Crystal record: Sb2VMoO8 (Pc)

The starting structure is that of TaSb3O8 (Pc), with Ta replaced by V, and the Sb on one of its sites replaced by Mo.

Method
VASP relaxed the atoms and the lattice in PBE+U, with PBE PAW potentials (O, V_pv, Mo_pv, Sb), a 520 eV cutoff, Gaussian smearing of 0.05 eV, U = 3.25 eV on V d, U = 4.38 eV on Mo d and 5×4×2 k-points along the computed cell's own vectors. r2SCAN was run once at that geometry, with no U, from the same starting spins. The spins are collinear and spin–orbit coupling is left out, so no moment has an orbital part. An atom's moment is the part within a sphere round it, so the atoms' moments needn't add up to the cell's. In a test, such moments on V to Ni lay typically 0.2 to 0.4 μB from measured ordered moments. In a test, a search of spin orders like the one below ended with antiparallel spins for three in four known antiferromagnets, and with parallel ones for seven in eight ferromagnets.

Computing times, on virtual CPUs of a shared Intel Xeon server
Method | k-points | Work | Runs | Total CPU time
PBE+U (VASP) | 5×4×2 | 1 cell of 24 atoms, relaxed | 6 | 2.4 h
r2SCAN (VASP) | 5×4×2 | 1 cell of 24 atoms, fixed geometry | 1 | 64 min
A total includes any relaxation, mostly from another method's geometry, and further runs for band edges, spin states, other properties or references, whose cells and meshes can differ.

The PBE+U formation energy is against the pure elements, each relaxed by the same method but with no U on V or Mo. It includes the fitted corrections of Wang et al. (2021) that the Materials Project uses: −0.687 eV for each O, −1.700 eV for each V and −3.202 eV for each Mo. In a test on known compounds, such values lay typically 0.05 eV per atom from measured enthalpies, and over 0.18 in one case of ten. It doesn't show whether the crystal is stable against other compounds.

Structure
The crystal is monoclinic, Pc (No. 7), with a = 4.827 Å, b = 5.567 Å, c = 12.273 Å, β = 109.0°. These and the sites are of the conventional cell, and the computed one has 24 atoms.

Element | Site | Position | Spin moment in PBE+U (μB) | Spin moment in r2SCAN (μB)
O | 2a | 0.2720, 0.0275, 0.9986 | 0.00 | 0.02
O | 2a | 0.1561, 0.5369, 0.0202 | −0.02 | 0.00
O | 2a | 0.4125, 0.0872, 0.6997 | 0.01 | 0.02
O | 2a | 0.5382, 0.4305, 0.2062 | −0.02 | 0.00
O | 2a | 0.0619, 0.1638, 0.2600 | −0.03 | −0.01
O | 2a | 0.0348, 0.6514, 0.2974 | −0.03 | −0.03
O | 2a | 0.6565, 0.1692, 0.3993 | −0.05 | −0.06
O | 2a | 0.6586, 0.6663, 0.4322 | −0.01 | 0.00
V | 2a | 0.8459, 0.4299, 0.3643 | 1.09 | 1.09
Mo | 2a | 0.2078, 0.2330, 0.1270 | 1.91 | 1.68
Sb | 2a | 0.3474, 0.1018, 0.8519 | 0.02 | 0.04
Sb | 2a | 0.5542, 0.7110, 0.0893 | 0.01 | 0.02

Results
Net spin moment of the 24-atom cell: PBE+U gives 6.00 μB, r2SCAN gives 6.01 μB
Formation energy: PBE+U gives −1.913 eV/atom
Volume: PBE+U gives 12.99 Å³ per atom

In PBE+U the state given has parallel spins, and a gap at the computed k-points. Its spins started with sizes of 3 μB on V and 1 μB on Mo. The crystal was first relaxed from a start with parallel spins, and two other patterns of signs were then tried at that geometry. The first state is the one given. The nearest other had antiparallel spins that don't cancel, with a net moment of 2.00 μB for this cell, and lay 5 meV per atom of Mo or V above it. So small a difference leaves the true order open. The relaxation kept the symmetry of the atoms and their starting spins. Any distortions of under 0.02 Å were then averaged out.